Relaxed structures: Pb2SSe

A uniaxial stress strained Pb2SSe along [001]. Positive strain is tensile. Indices refer to the conventional cell of the ordered crystal (P21/m). On the cubic axes of the simpler crystal in which S and Se aren't told apart, [001] is of the type <111>. The atoms and the rest of the lattice relaxed, so that the only stress is the imposed one.

Pb2SSe (P21/m), -2.4% uniaxial strain along [001], relaxed in PBE (VASP):
{"group": "P2_1/m", "cell": {"a": 10.333, "b": 4.359, "c": 10.634, "beta": 108.89}, "sites": [["Pb", "2e", 0.0589, 0.75, 0.6841], ["Pb", "2e", 0.1789, 0.25, 0.0643], ["Pb", "2e", 0.3029, 0.75, 0.4382], ["Pb", "2e", 0.4328, 0.25, 0.8081], ["S", "2e", 0.0604, 0.75, 0.191], ["S", "2e", 0.1845, 0.25, 0.5647], ["Se", "2e", 0.3098, 0.75, 0.9405], ["Se", "2e", 0.4346, 0.25, 0.3146]]}

Pb2SSe (P21/m), -1.2% uniaxial strain along [001], relaxed in PBE (VASP):
{"group": "P2_1/m", "cell": {"a": 10.46, "b": 4.341, "c": 10.609, "beta": 109.18}, "sites": [["Pb", "2e", 0.059, 0.75, 0.6841], ["Pb", "2e", 0.1791, 0.25, 0.0642], ["Pb", "2e", 0.3029, 0.75, 0.4382], ["Pb", "2e", 0.433, 0.25, 0.8081], ["S", "2e", 0.0605, 0.75, 0.1908], ["S", "2e", 0.1845, 0.25, 0.5647], ["Se", "2e", 0.3099, 0.75, 0.9403], ["Se", "2e", 0.4345, 0.25, 0.3147]]}

Pb2SSe (P21/m), +1.2% uniaxial strain along [001], relaxed in PBE (VASP):
{"group": "P2_1/m", "cell": {"a": 10.562, "b": 4.306, "c": 10.714, "beta": 109.75}, "sites": [["Pb", "2e", 0.0642, 0.75, 0.1793], ["Pb", "2e", 0.1919, 0.25, 0.5668], ["Pb", "2e", 0.3159, 0.75, 0.9408], ["Pb", "2e", 0.438, 0.25, 0.3031], ["S", "2e", 0.1906, 0.25, 0.0606], ["S", "2e", 0.4354, 0.25, 0.8156], ["Se", "2e", 0.06, 0.75, 0.6899], ["Se", "2e", 0.3147, 0.75, 0.4344]]}

Pb2SSe (P21/m), +2.4% uniaxial strain along [001], relaxed in PBE (VASP):
{"group": "P2_1/m", "cell": {"a": 10.541, "b": 4.289, "c": 10.841, "beta": 110.04}, "sites": [["Pb", "2e", 0.0643, 0.75, 0.1794], ["Pb", "2e", 0.1919, 0.25, 0.5668], ["Pb", "2e", 0.316, 0.75, 0.9406], ["Pb", "2e", 0.4377, 0.25, 0.303], ["S", "2e", 0.1905, 0.25, 0.0609], ["S", "2e", 0.4355, 0.25, 0.8157], ["Se", "2e", 0.0602, 0.75, 0.6897], ["Se", "2e", 0.3146, 0.75, 0.4341]]}

Pb2SSe (P21/m), +2.4% uniaxial strain along [001], other dimensions held, relaxed in PBE (VASP):
{"group": "P2_1/m", "cell": {"a": 10.613, "b": 4.323, "c": 10.841, "beta": 109.9}, "sites": [["Pb", "2e", 0.0644, 0.75, 0.1797], ["Pb", "2e", 0.1917, 0.25, 0.5667], ["Pb", "2e", 0.3163, 0.75, 0.9408], ["Pb", "2e", 0.4373, 0.25, 0.3029], ["S", "2e", 0.1906, 0.25, 0.0612], ["S", "2e", 0.4358, 0.25, 0.816], ["Se", "2e", 0.0602, 0.75, 0.6896], ["Se", "2e", 0.3144, 0.75, 0.434]]}
